Relaxed structures: Ca2Sb

Films of Ca2Sb with (100) faces were cut to different thicknesses. Each has the bulk's composition, and bare surfaces. The in-plane lattice was held at the bulk's, and all atoms relaxed.

The (100) surface of Ca2Sb (I4/mmm), 4.7 Å film, relaxed in PBEsol (GPAW):
12
Lattice="16.5635 0 0 0 4.7053 0 0 0 15.3542" pbc="T T F"
Ca 0.086 0 5.832
Ca 3.225 2.353 6.556
Ca 13.511 2.353 6.556
Ca 8.368 0 6.704
Sb 6.264 2.353 7.158
Sb 10.471 2.353 7.158
Sb 2.189 0 8.196
Sb 14.546 0 8.196
Ca 0.086 2.353 8.65
Ca 5.229 0 8.799
Ca 11.506 0 8.799
Ca 8.368 2.353 9.522

The (100) surface of Ca2Sb (I4/mmm), 7.1 Å film, relaxed in PBEsol (GPAW):
18
Lattice="16.5635 0 0 0 4.7053 0 0 0 17.7085" pbc="T T F"
Ca 8.368 0 5.933
Ca 0.086 0 6.192
Sb 6.25 2.353 6.621
Sb 10.485 2.353 6.621
Ca 3.225 2.353 6.81
Ca 13.511 2.353 6.81
Sb 2.298 0 8.854
Ca 5.594 0 8.854
Ca 11.141 0 8.854
Sb 14.437 0 8.854
Ca 0.086 2.353 8.854
Ca 8.368 2.353 8.854
Ca 3.225 2.353 10.898
Ca 13.511 2.353 10.898
Sb 6.25 2.353 11.088
Sb 10.485 2.353 11.088
Ca 0.086 0 11.516
Ca 8.368 0 11.775

The (100) surface of Ca2Sb (I4/mmm), 9.4 Å film, relaxed in PBEsol (GPAW):
24
Lattice="16.5635 0 0 0 4.7053 0 0 0 20.0627" pbc="T T F"
Ca 0.086 0 6.057
Ca 8.368 0 6.324
Ca 3.254 2.353 6.763
Sb 6.217 2.353 6.818
Sb 10.518 2.353 6.818
Ca 13.482 2.353 6.763
Sb 2.306 0 8.602
Sb 14.429 0 8.602
Ca 0.086 2.353 8.61
Ca 5.549 0 8.899
Ca 11.186 0 8.899
Ca 8.368 2.353 8.984
Ca 0.086 0 11.079
Ca 2.904 2.353 11.164
Ca 13.831 2.353 11.164
Ca 8.368 0 11.453
Sb 6.147 2.353 11.461
Sb 10.588 2.353 11.461
Sb 2.237 0 13.245
Sb 14.499 0 13.245
Ca 5.2 0 13.3
Ca 11.535 0 13.3
Ca 0.086 2.353 13.739
Ca 8.368 2.353 14.006
